Relaxed structures: Pb3In2O5F2

In Pb3In2O5F2, every In atom was replaced by Sc, Au or Tl. Each began in the structure of Pb3In2O5F2, and the atoms and the lattice relaxed within its symmetry.

Pb3Tl2O5F2 (I4/mmm), held on the lattice of Pb3In2O5F2, relaxed in PBEsol:
{"group": "I4/mmm", "cell": {"a": 4.16, "c": 21.623}, "sites": [["F", "4e", 0, 0, 0.2089], ["O", "2a", 0, 0, 0], ["O", "8g", 0, 0.5, 0.114], ["Pb", "2b", 0, 0, 0.5], ["Pb", "4e", 0, 0, 0.3212], ["Tl", "4e", 0, 0, 0.0988]]}
